Relaxed structures: MgZn3S4

In MgZn3S4, every S atom was replaced by O or Se. Each began in the structure of MgZn3S4, and the atoms and the lattice relaxed within its symmetry.

MgZn3S4 (P3m1), relaxed in PBEsol (our DFT code):
{"group": "P3m1", "cell": {"a": 3.833, "c": 12.583}, "sites": [["Mg", "1a", 0, 0, 0.0004], ["S", "1a", 0, 0, 0.1952], ["S", "1a", 0, 0, 0.6845], ["S", "1b", "1/3", "2/3", 0.4407], ["S", "1c", "2/3", "1/3", 0.9286], ["Zn", "1a", 0, 0, 0.5001], ["Zn", "1b", "1/3", "2/3", 0.2561], ["Zn", "1c", "2/3", "1/3", 0.7444]]}

MgZn3S4 (P3m1), relaxed in AM05 (Quantum ESPRESSO):
{"group": "P3m1", "cell": {"a": 3.836, "c": 12.589}, "sites": [["Mg", "1a", 0, 0, 0.0002], ["S", "1a", 0, 0, 0.1953], ["S", "1a", 0, 0, 0.6846], ["S", "1b", "1/3", "2/3", 0.4408], ["S", "1c", "2/3", "1/3", 0.9286], ["Zn", "1a", 0, 0, 0.5001], ["Zn", "1b", "1/3", "2/3", 0.2562], ["Zn", "1c", "2/3", "1/3", 0.7443]]}

MgZn3S4 (P3m1), relaxed in r2SCAN+D3(BJ)-ATM (our DFT code):
{"group": "P3m1", "cell": {"a": 3.84, "c": 12.588}, "sites": [["Mg", "1a", 0, 0, 0], ["S", "1a", 0, 0, 0.1942], ["S", "1a", 0, 0, 0.6849], ["S", "1b", "1/3", "2/3", 0.4405], ["S", "1c", "2/3", "1/3", 0.9298], ["Zn", "1a", 0, 0, 0.5001], ["Zn", "1b", "1/3", "2/3", 0.2555], ["Zn", "1c", "2/3", "1/3", 0.745]]}

MgZn3O4 (P3m1), relaxed in PBEsol (our DFT code):
{"group": "P3m1", "cell": {"a": 3.236, "c": 10.407}, "sites": [["Mg", "1a", 0, 0, 0.9963], ["O", "1a", 0, 0, 0.1872], ["O", "1a", 0, 0, 0.6894], ["O", "1b", "1/3", "2/3", 0.4388], ["O", "1c", "2/3", "1/3", 0.9393], ["Zn", "1a", 0, 0, 0.4993], ["Zn", "1b", "1/3", "2/3", 0.2494], ["Zn", "1c", "2/3", "1/3", 0.7503]]}

MgZn3Se4 (P3m1), relaxed in PBEsol (our DFT code):
{"group": "P3m1", "cell": {"a": 4.027, "c": 13.247}, "sites": [["Mg", "1a", 0, 0, 0.0006], ["Se", "1a", 0, 0, 0.1952], ["Se", "1a", 0, 0, 0.6844], ["Se", "1b", "1/3", "2/3", 0.4407], ["Se", "1c", "2/3", "1/3", 0.9283], ["Zn", "1a", 0, 0, 0.5002], ["Zn", "1b", "1/3", "2/3", 0.2562], ["Zn", "1c", "2/3", "1/3", 0.7442]]}

MgZn3Se4 (P3m1), relaxed in AM05 (Quantum ESPRESSO):
{"group": "P3m1", "cell": {"a": 4.035, "c": 13.268}, "sites": [["Mg", "1a", 0, 0, 0.0005], ["Se", "1a", 0, 0, 0.1953], ["Se", "1a", 0, 0, 0.6844], ["Se", "1b", "1/3", "2/3", 0.4408], ["Se", "1c", "2/3", "1/3", 0.9283], ["Zn", "1a", 0, 0, 0.5001], ["Zn", "1b", "1/3", "2/3", 0.2564], ["Zn", "1c", "2/3", "1/3", 0.7441]]}

MgZn3Se4 (P3m1), relaxed in r2SCAN+D3(BJ)-ATM (our DFT code):
{"group": "P3m1", "cell": {"a": 4.032, "c": 13.243}, "sites": [["Mg", "1a", 0, 0, 0.0002], ["Se", "1a", 0, 0, 0.1942], ["Se", "1a", 0, 0, 0.6848], ["Se", "1b", "1/3", "2/3", 0.4405], ["Se", "1c", "2/3", "1/3", 0.9296], ["Zn", "1a", 0, 0, 0.5002], ["Zn", "1b", "1/3", "2/3", 0.2556], ["Zn", "1c", "2/3", "1/3", 0.745]]}

MgZn3Se4 (P3m1), held on the lattice of MgZn3S4, relaxed in PBEsol (our DFT code):
{"group": "P3m1", "cell": {"a": 3.833, "c": 12.583}, "sites": [["Mg", "1a", 0, 0, 0.0021], ["Se", "1a", 0, 0, 0.1947], ["Se", "1a", 0, 0, 0.6847], ["Se", "1b", "1/3", "2/3", 0.4405], ["Se", "1c", "2/3", "1/3", 0.9289], ["Zn", "1a", 0, 0, 0.4998], ["Zn", "1b", "1/3", "2/3", 0.2552], ["Zn", "1c", "2/3", "1/3", 0.7441]]}
